Relaxed structures: HfGeO4

Films of HfGeO4 with (001) faces were cut to different thicknesses. Each has the bulk's composition, and bare surfaces. The in-plane lattice was held at the bulk's, and all atoms relaxed.

The (001) surface of HfGeO4 (I41/a), 8.0 Å film, relaxed in PBE:
18
Lattice="4.8998 0 0 0 4.8998 0 0 0 20.0602" pbc="T T F"
O 3.517 1.188 6.473
O 1.383 3.711 6.473
Ge 2.45 2.45 7.186
Hf 0 0 7.455
O 1.194 1.549 8.147
O 3.706 3.351 8.147
O 3.806 0.857 9.219
O 1.094 4.043 9.219
Ge 2.45 0 10.03
Hf 0 2.45 10.03
O 1.593 1.356 10.841
O 3.307 3.544 10.841
O 3.999 1.256 11.914
O 0.901 3.644 11.914
Hf 2.45 2.45 12.606
Ge 0 0 12.874
O 1.262 1.067 13.588
O 3.638 3.833 13.588
